Relaxed structures: Zr5C2N3

The amount of Hf in Zr5C2N3 was varied, by putting it in place of one Zr atom (next to 6 N) in cells of 30 and 10 atoms. In each cell the atoms and the lattice relaxed.

Zr5C2N3 (R-3m), relaxed in PBEsol (VASP):
{"group": "R-3m", "cell": {"a": 3.257, "c": 39.853}, "sites": [["C", "6c", 0, 0, 0.2986], ["N", "3b", 0, 0, 0.5], ["N", "6c", 0, 0, 0.1015], ["Zr", "3a", 0, 0, 0], ["Zr", "6c", 0, 0, 0.199], ["Zr", "6c", 0, 0, 0.4001]]}

Zr5C2N3 (R-3m), relaxed in r2SCAN (VASP):
{"group": "R-3m", "cell": {"a": 3.283, "c": 40.175}, "sites": [["C", "6c", 0, 0, 0.2985], ["N", "3b", 0, 0, 0.5], ["N", "6c", 0, 0, 0.1016], ["Zr", "3a", 0, 0, 0], ["Zr", "6c", 0, 0, 0.1989], ["Zr", "6c", 0, 0, 0.3998]]}

Hf substituting for Zr (next to 6 N) in Zr5C2N3 (R-3m), 6.67% Hf, relaxed in PBEsol (VASP):
30
Lattice="-4.8843 -2.82 0.0003 4.8849 -2.821 -0.0001 1.6276 0.9397 13.2534" pbc="T T T"
C -3.256 -1.88 1.378
C 0 -1.88 1.379
C 3.257 -1.881 1.378
Zr 0 -3.76 2.66
Zr -1.628 -0.941 2.66
Zr 1.63 -0.94 2.661
N -1.628 -2.82 4.034
N 1.629 -2.821 4.036
N 0 0 4.036
Zr 1.628 -4.701 5.345
Zr 0 -1.88 5.345
Zr 3.257 -1.881 5.344
N -0.03 -3.743 6.647
N -1.629 -0.975 6.647
N 1.659 -0.923 6.646
Hf -1.628 -2.821 7.927
Zr 1.628 -2.821 7.904
Zr 0 0 7.904
N -3.228 -1.897 9.203
N -0.029 -1.897 9.203
N 3.256 -1.848 9.203
Zr 0 -3.761 10.593
Zr -1.629 -0.94 10.593
Zr 1.627 -0.941 10.593
C -1.628 -2.821 11.873
C 1.628 -2.821 11.869
C -0.001 0 11.869
Zr -0.002 -1.881 13.251
Zr 3.256 -1.879 13.251
Zr 1.629 0.939 13.251

Hf substituting for Zr (next to 6 N) in Zr5C2N3 (R-3m), 20% Hf, relaxed in PBEsol (VASP):
10
Lattice="3.2482 0 0 -1.6241 -2.813 0 0 1.8754 -13.2532" pbc="T T T"
C 0 0 -11.875
Zr 1.624 0.938 -10.593
N 1.624 -0.938 -9.214
Zr 0 0 -7.905
N 0 -1.875 -6.57
Hf 1.624 -0.938 -5.341
N 0 0 -4.082
Zr 0 -1.875 -2.662
C 1.624 -0.938 -1.391
Zr 0 0 -0.007

Hf substituting for Zr (next to 6 N) in Zr5C2N3 (R-3m), 20% Hf, relaxed in r2SCAN (VASP):
10
Lattice="3.2716 0 0 -1.6358 -2.8333 0 0 1.8889 -13.3576" pbc="T T T"
C 0 0 -11.962
Zr 1.636 0.944 -10.686
N 1.636 -0.944 -9.281
Zr 0 0 -7.965
N 0 -1.889 -6.612
Hf 1.636 -0.944 -5.386
N 0 0 -4.128
Zr 0 -1.889 -2.672
C 1.636 -0.944 -1.41
Zr 0 0 -0.007
